Relaxed structures: La2MoO6

In La2MoO6, every Mo atom was replaced by Cr or W. Each began in the structure of La2MoO6, and the atoms and the lattice relaxed within its symmetry.

La2MoO6 (I-42m), unstable to distortion according to a learned potential, relaxed in PBE (VASP):
{"group": "I-42m", "cell": {"a": 4.314, "c": 16.24}, "sites": [["La", "4e", 0, 0, 0.3198], ["Mo", "2a", 0, 0, 0], ["O", "4d", 0, 0.5, 0.25], ["O", "8i", 0.231, 0.231, 0.9333]]}

La2CrO6 (I-42m), unstable to distortion according to a learned potential, relaxed in PBE (VASP):
{"group": "I-42m", "cell": {"a": 4.299, "c": 15.607}, "sites": [["Cr", "2a", 0, 0, 0], ["La", "4e", 0, 0, 0.3232], ["O", "4d", 0, 0.5, 0.25], ["O", "8i", 0.2183, 0.2183, 0.9368]]}

La2WO6 (I-42m), unstable to distortion according to a learned potential, relaxed in PBE (VASP):
{"group": "I-42m", "cell": {"a": 4.319, "c": 16.318}, "sites": [["La", "4e", 0, 0, 0.3194], ["O", "4d", 0, 0.5, 0.25], ["O", "8i", 0.2333, 0.2333, 0.9329], ["W", "2a", 0, 0, 0]]}

La2CrO6 (I-42m), held on the lattice of La2MoO6, relaxed in PBE (VASP) (doubtful):
{"group": "I-42m", "cell": {"a": 4.314, "c": 16.24}, "sites": [["Cr", "2a", 0, 0, 0], ["La", "4e", 0, 0, 0.3234], ["O", "4d", 0, 0.5, 0.25], ["O", "8i", 0.2169, 0.2169, 0.938]]}
